Relaxed structures: Cd2Hg2SeTe3

In Cd2Hg2SeTe3, one Hg atom in 8 was replaced by Zn, Ga or Ag. All runs used one cell of 32 atoms, in which the atoms and the lattice relaxed.

Zn substituting for Hg in Cd2Hg2SeTe3 (P-4m2), 1 in 8, relaxed in r2SCAN:
32
Lattice="0 9.1132 0 -9.1167 0 0 4.5583 4.5566 12.7924" pbc="T T T"
Te -6.838 2.17 0.109
Te -6.838 6.943 0.109
Hg -6.838 4.557 1.659
Hg -2.279 4.557 1.663
Zn -6.838 9.113 1.664
Hg -2.279 9.113 1.673
Te -4.67 9.113 3.217
Te 0.112 9.113 3.217
Te -4.558 4.557 3.34
Te 0 4.557 3.34
Cd -4.586 2.239 4.945
Cd 0.027 2.239 4.945
Cd -4.586 6.874 4.945
Cd 0.027 6.874 4.945
Se -2.279 6.866 6.34
Se -2.279 11.361 6.34
Se 2.279 6.858 6.416
Se 2.279 11.369 6.416
Cd -2.279 4.557 7.736
Cd 2.279 4.557 7.814
Cd -2.279 9.113 7.815
Cd 2.279 9.113 7.892
Te -4.534 4.557 9.438
Te -0.024 4.557 9.438
Te -4.529 9.113 9.517
Te -0.03 9.113 9.517
Hg -4.519 6.804 11.163
Hg -0.039 6.804 11.163
Hg -4.519 11.423 11.163
Hg -0.039 11.423 11.163
Te 2.279 6.833 12.787
Te 2.279 11.393 12.787

Zn substituting for Hg in Cd2Hg2SeTe3 (P-4m2), 1 in 8, relaxed in PBEsol:
32
Lattice="0 9.0285 0 -9.0291 0 0 4.5146 4.5142 12.6822" pbc="T T T"
Te -6.772 2.155 0.105
Te -6.772 6.874 0.105
Hg -6.772 4.514 1.646
Hg -2.257 4.514 1.65
Zn -6.772 9.028 1.646
Hg -2.257 9.028 1.66
Te -4.623 9.028 3.189
Te 0.108 9.028 3.189
Te -4.514 4.514 3.309
Te -0.001 4.514 3.309
Cd -4.541 2.218 4.901
Cd 0.026 2.218 4.901
Cd -4.541 6.81 4.901
Cd 0.026 6.81 4.901
Se -2.257 6.8 6.288
Se -2.257 11.257 6.288
Se 2.257 6.793 6.361
Se 2.257 11.264 6.361
Cd -2.257 4.514 7.674
Cd 2.257 4.514 7.75
Cd -2.257 9.028 7.748
Cd 2.257 9.028 7.822
Te -4.491 4.514 9.363
Te -0.023 4.514 9.363
Te -4.486 9.028 9.436
Te -0.029 9.028 9.436
Hg -4.477 6.743 11.065
Hg -0.037 6.743 11.065
Hg -4.477 11.314 11.065
Hg -0.037 11.314 11.065
Te 2.257 6.77 12.677
Te 2.257 11.287 12.677

Ga substituting for Hg in Cd2Hg2SeTe3 (P-4m2), 1 in 8, relaxed in r2SCAN:
32
Lattice="0 9.1665 0 -9.1565 0 0 4.5782 4.5833 12.8272" pbc="T T T"
Te -2.289 2.307 0.003
Te -2.289 6.86 0.003
Te -6.867 2.186 0.093
Te -6.867 6.981 0.093
Hg -2.289 9.167 1.624
Hg -6.867 4.583 1.661
Hg -2.289 4.583 1.699
Ga -6.867 9.167 1.689
Te -4.659 9.167 3.257
Te 0.081 9.167 3.257
Te -4.585 4.583 3.355
Te 0.006 4.583 3.355
Cd -4.61 2.278 4.987
Cd 0.032 2.278 4.987
Cd -4.61 6.888 4.987
Cd 0.032 6.888 4.987
Se -2.289 6.903 6.361
Se 2.289 6.896 6.442
Se -2.289 11.43 6.361
Se 2.289 11.437 6.442
Cd -2.289 4.583 7.751
Cd 2.289 4.583 7.838
Cd -2.289 9.167 7.817
Cd 2.289 9.167 7.911
Te -4.552 4.583 9.459
Te -0.026 4.583 9.459
Te -4.542 9.167 9.524
Te -0.036 9.167 9.524
Hg -4.573 6.847 11.164
Hg -0.006 6.847 11.164
Hg -4.573 11.486 11.164
Hg -0.006 11.486 11.164

Ga substituting for Hg in Cd2Hg2SeTe3 (P-4m2), 1 in 8, relaxed in PBEsol:
32
Lattice="0 9.0889 0 -9.055 0 0 4.5275 4.5444 12.7068" pbc="T T T"
Te -2.264 2.286 0.003
Te -2.264 6.803 0.003
Te -6.791 2.189 0.082
Te -6.791 6.9 0.082
Hg -2.264 9.089 1.608
Hg -6.791 4.544 1.658
Hg -2.264 4.544 1.674
Ga -6.791 9.089 1.654
Te -4.603 9.089 3.23
Te 0.075 9.089 3.23
Te -4.533 4.544 3.325
Te 0.005 4.544 3.325
Cd -4.564 2.258 4.937
Cd 0.037 2.258 4.937
Cd -4.564 6.831 4.937
Cd 0.037 6.831 4.937
Se -2.264 6.845 6.298
Se -2.264 11.332 6.298
Se 2.264 6.838 6.391
Se 2.264 11.34 6.391
Cd -2.264 4.544 7.669
Cd -2.264 9.089 7.74
Cd 2.264 4.544 7.773
Cd 2.264 9.089 7.846
Te -4.496 4.544 9.377
Te -0.032 4.544 9.377
Te -4.487 9.089 9.443
Te -0.041 9.089 9.443
Hg -4.524 6.788 11.057
Hg -0.004 6.788 11.057
Hg -4.524 11.39 11.057
Hg -0.004 11.39 11.057

Ag substituting for Hg in Cd2Hg2SeTe3 (P-4m2), 1 in 8, relaxed in r2SCAN:
32
Lattice="0 9.0693 0 -9.073 0 0 4.5365 4.5347 12.9745" pbc="T T T"
Te -6.805 2.205 0.037
Te -2.268 2.243 0.004
Te -2.268 6.826 0.004
Te -6.805 6.865 0.037
Hg -6.805 4.535 1.632
Hg -2.268 4.535 1.666
Ag -6.805 9.069 1.696
Hg -2.268 9.069 1.773
Te -4.598 9.069 3.343
Te 0.061 9.069 3.343
Te -4.544 4.535 3.356
Te 0.007 4.535 3.356
Cd -4.526 2.248 5.028
Cd -0.01 2.248 5.028
Cd -4.526 6.821 5.028
Cd -0.01 6.821 5.028
Se -6.805 2.272 6.473
Se -2.268 2.273 6.489
Se -6.805 6.798 6.473
Se -2.268 6.796 6.489
Cd -2.268 4.535 7.942
Cd 2.268 4.535 7.919
Cd -2.268 9.069 7.924
Cd 2.268 9.069 7.905
Te -4.544 4.535 9.614
Te 0.008 4.535 9.614
Te -4.543 9.069 9.601
Te 0.007 9.069 9.601
Hg -4.5 6.813 11.31
Hg -0.037 6.813 11.31
Hg -4.5 11.326 11.31
Hg -0.037 11.326 11.31

Ag substituting for Hg in Cd2Hg2SeTe3 (P-4m2), 1 in 8, relaxed in PBEsol:
32
Lattice="0 8.9784 0 -8.9841 0 0 4.492 4.4892 12.8565" pbc="T T T"
Te -6.738 2.173 0.046
Te -2.246 2.223 0.005
Te -6.738 6.805 0.046
Te -2.246 6.756 0.005
Hg -6.738 4.489 1.62
Hg -2.246 4.489 1.658
Ag -6.738 8.978 1.677
Hg -2.246 8.978 1.749
Te -4.501 4.489 3.326
Te 0.009 4.489 3.326
Te -4.563 8.978 3.297
Te 0.071 8.978 3.297
Cd -4.483 2.221 4.979
Cd -0.009 2.221 4.979
Cd -4.483 6.758 4.979
Cd -0.009 6.758 4.979
Se -6.738 2.247 6.414
Se -2.246 2.248 6.427
Se -6.738 6.732 6.414
Se -2.246 6.731 6.427
Cd 2.246 4.489 7.846
Cd 2.246 8.978 7.84
Cd -2.246 4.489 7.867
Cd -2.246 8.978 7.855
Te -4.499 4.489 9.528
Te 0.007 4.489 9.528
Te -4.497 8.978 9.522
Te 0.005 8.978 9.522
Hg -4.457 6.742 11.209
Hg -0.035 6.742 11.209
Hg -4.457 11.215 11.209
Hg -0.035 11.215 11.209
